Relaxed structures: YSc2Al3N6

One point defect at a time was put into YSc2Al3N6: N interstitial; H interstitial. The perfect cell has 36 atoms. Its lattice was held, and the atoms relaxed.

A neutral N interstitial in YSc2Al3N6 (C2), 36-atom cell, spin-polarized, relaxed in PBEsol (Quantum ESPRESSO):
37
Lattice="0.835 -4.5927 5.0194 0.835 4.5927 5.0194 -7.2675 0 5.1231" pbc="T T T"
Sc -0.858 1.529 2.568
N -2.783 -1.423 3.753
N -0.018 -0.168 3.763
N 0.496 -2.918 4.213
Y -1.781 -3.053 5.062
Al -4.502 -1.525 5.087
Sc -1.867 0.052 5.068
Y -4.581 1.541 5.11
Al 0.831 -1.351 5.157
Sc -7.157 -0.099 5.267
N -1.116 1.676 6.23
N -0.826 -1.422 6.347
N -3.6 -3.028 6.416
N -6.098 -1.468 6.383
N -3.607 -0.148 6.377
N -0.943 4.488 6.353
N -6.262 1.492 6.637
Sc -5.41 -3.095 7.628
Al -2.797 -1.541 7.612
Al -0.142 -0.18 7.609
Al -5.436 -0.068 7.644
Sc -2.783 1.523 7.571
Al -0.342 3.166 7.568
Al -2.813 4.569 7.596
Al -5.421 3.033 7.659
N 0.48 1.569 8.167
N -1.889 -3.014 8.729
N -4.534 -1.411 8.77
N 0.776 -1.412 8.793
N -1.837 -0.16 8.77
N -4.514 4.415 8.791
N -4.526 1.596 8.855
Al -1.045 -1.533 10.076
Sc -3.666 0.019 10.106
Y -6.404 1.531 10.234
N -2.736 -1.428 11.39
N -5.445 -0.185 11.434

A neutral H interstitial in YSc2Al3N6 (C2), 36-atom cell, relaxed in PBEsol (Quantum ESPRESSO):
37
Lattice="0.835 -4.5927 5.0194 0.835 4.5927 5.0194 -7.2675 0 5.1231" pbc="T T T"
Al -0.806 -1.488 2.437
N 0.011 -2.974 3.628
N 0.002 -0.124 3.668
N -2.845 -1.399 3.779
Y -1.817 -3.032 4.996
Sc -1.802 0.031 5.012
Y -4.489 1.521 5.042
Al -4.484 -1.471 5.069
N -0.896 -1.396 6.308
N -0.929 1.619 6.34
N -0.94 4.461 6.321
N -3.642 -2.986 6.378
N -6.236 -1.336 6.38
N -3.651 -0.156 6.392
H -6.521 0.816 6.654
Sc -0.124 -3.011 7.533
Al -2.669 -1.518 7.515
Al -0.053 -0.024 7.474
Al -2.736 4.536 7.539
Sc -5.437 -3.055 7.563
Sc -2.725 1.561 7.552
Al -5.224 -0.181 7.681
N -1.867 -2.985 8.701
N 0.707 -1.408 8.72
N -1.86 -0.141 8.74
N -4.593 1.534 8.658
N -4.568 4.438 8.771
N -4.654 -1.476 8.871
Al -6.396 -1.465 10.056
Al -0.976 -1.474 10.051
Sc -3.66 0.02 10.091
Y -6.367 1.556 10.079
N -5.573 -2.782 11.36
N -2.724 -1.417 11.362
N -5.518 -0.13 11.406
Al -4.555 -1.495 12.569
Sc -5.605 -0.003 14.988
